Relaxed structures: Y4BiTe3

In Y4BiTe3, a fraction x of the Te atoms was replaced by S. Every composition used one cell of 16 atoms with 6 of these sites, and the atoms and the lattice relaxed.

Y4BiTe2S (Imma), unstable to distortion according to a learned potential, relaxed in PBEsol (GPAW):
{"group": "Imma", "cell": {"a": 8.473, "b": 11.984, "c": 8.472}, "sites": [["Bi", "4d", 0.25, 0.25, 0.75], ["S", "4b", 0, 0, 0.5], ["Te", "4a", 0, 0, 0], ["Te", "4c", 0.25, 0.25, 0.25], ["Y", "4e", 0, 0.25, 0.0039], ["Y", "4e", 0, 0.25, 0.4975], ["Y", "8g", 0.25, 0.0015, 0.25]]}

Y8Bi2Te3S3 (C2/m), relaxed in PBEsol (GPAW):
{"group": "C2/m", "cell": {"a": 14.488, "b": 8.375, "c": 8.356, "beta": 125.08}, "sites": [["Bi", "4f", 0.25, 0.25, 0.5], ["S", "2a", 0, 0, 0], ["S", "2b", 0, 0.5, 0], ["S", "2c", 0, 0, 0.5], ["Te", "2d", 0, 0.5, 0.5], ["Te", "4e", 0.25, 0.25, 0], ["Y", "4i", 0.2272, 0, 0.2248], ["Y", "4i", 0.2482, 0, 0.7493], ["Y", "8j", 0.0008, 0.2317, 0.7694]]}

Y8Bi2TeS5 (Immm), relaxed in PBEsol (GPAW):
{"group": "Immm", "cell": {"a": 8.141, "b": 8.161, "c": 11.525}, "sites": [["Bi", "2a", 0, 0, 0], ["Bi", "2b", 0, 0.5, 0.5], ["S", "2d", 0, 0.5, 0], ["S", "8k", 0.25, 0.25, 0.25], ["Te", "2c", 0, 0, 0.5], ["Y", "4i", 0, 0, 0.2512], ["Y", "4j", 0, 0.5, 0.2364], ["Y", "8n", 0.2354, 0.268, 0]]}

Y4BiS3 (Cmmm), relaxed in r2SCAN (VASP):
{"group": "Cmmm", "cell": {"a": 8.169, "b": 11.481, "c": 4.036}, "sites": [["Bi", "2d", 0, 0, 0.5], ["S", "2c", 0, 0.5, 0.5], ["S", "4e", 0.25, 0.25, 0], ["Y", "4g", 0.2229, 0.5, 0], ["Y", "4j", 0, 0.2629, 0.5]]}

Y4BiS3 (Cmmm), relaxed in PBEsol (GPAW):
{"group": "Cmmm", "cell": {"a": 8.073, "b": 11.33, "c": 3.975}, "sites": [["Bi", "2d", 0, 0, 0.5], ["S", "2c", 0, 0.5, 0.5], ["S", "4e", 0.25, 0.25, 0], ["Y", "4g", 0.2221, 0.5, 0], ["Y", "4j", 0, 0.2632, 0.5]]}
